Relaxed structures: Sb

Biaxial strain was applied to a sheet of pure Sb in its plane. Positive strain is tensile. Only the atoms relaxed in the strained cells.

A sheet of Sb, relaxed in MS2 (VASP):
4
Lattice="4.3223 0 0 0 4.6727 0 0 0 15.786" pbc="T T F"
Sb 0 0.193 6.497
Sb 2.161 2.144 6.497
Sb 2.161 2.529 9.289
Sb 0 4.48 9.289

A sheet of Sb, -1% biaxial strain in its plane, relaxed in PBEsol (Quantum ESPRESSO):
4
Lattice="4.2873 0 0 0 4.6247 0 0 0 15.786" pbc="T T F"
Sb 0 0.176 6.494
Sb 2.144 2.137 6.494
Sb 2.144 2.488 9.292
Sb 0 4.449 9.292

A sheet of Sb, -1% biaxial strain in its plane, relaxed in LDA (GPAW):
4
Lattice="4.2512 0 0 0 4.5554 0 0 0 15.786" pbc="T T F"
Sb 0 0.169 6.505
Sb 2.126 2.108 6.505
Sb 2.126 2.447 9.281
Sb 0 4.386 9.281

A sheet of Sb, -1% biaxial strain in its plane, relaxed in MS2 (VASP):
4
Lattice="4.2789 0 0 0 4.6298 0 0 0 15.786" pbc="T T F"
Sb 0 0.177 6.496
Sb 2.139 2.137 6.496
Sb 2.139 2.492 9.29
Sb 0 4.452 9.29

A sheet of Sb, +1% biaxial strain in its plane, relaxed in PBEsol (Quantum ESPRESSO):
4
Lattice="4.374 0 0 0 4.7181 0 0 0 15.786" pbc="T T F"
Sb 0 0.206 6.497
Sb 2.187 2.153 6.497
Sb 2.187 2.565 9.289
Sb 0 4.512 9.289

A sheet of Sb, +1% biaxial strain in its plane, relaxed in LDA (GPAW):
4
Lattice="4.3371 0 0 0 4.6474 0 0 0 15.786" pbc="T T F"
Sb 0 0.199 6.508
Sb 2.169 2.125 6.508
Sb 2.169 2.522 9.278
Sb 0 4.449 9.278

A sheet of Sb, +1% biaxial strain in its plane, relaxed in MS2 (VASP):
4
Lattice="4.3653 0 0 0 4.7234 0 0 0 15.786" pbc="T T F"
Sb 0 0.21 6.498
Sb 2.183 2.152 6.498
Sb 2.183 2.572 9.288
Sb 0 4.513 9.288

A sheet of Sb, +2% biaxial strain in its plane, relaxed in PBEsol (Quantum ESPRESSO):
4
Lattice="4.4173 0 0 0 4.7649 0 0 0 15.786" pbc="T T F"
Sb 0 0.222 6.498
Sb 2.209 2.16 6.498
Sb 2.209 2.605 9.288
Sb 0 4.542 9.288

A sheet of Sb, +2% biaxial strain in its plane, relaxed in LDA (GPAW):
4
Lattice="4.38 0 0 0 4.6934 0 0 0 15.786" pbc="T T F"
Sb 0 0.214 6.509
Sb 2.19 2.132 6.509
Sb 2.19 2.561 9.277
Sb 0 4.479 9.277

A sheet of Sb, +2% biaxial strain in its plane, relaxed in MS2 (VASP):
4
Lattice="4.4086 0 0 0 4.7701 0 0 0 15.786" pbc="T T F"
Sb 0 0.227 6.5
Sb 2.204 2.158 6.5
Sb 2.204 2.612 9.286
Sb 0 4.543 9.286
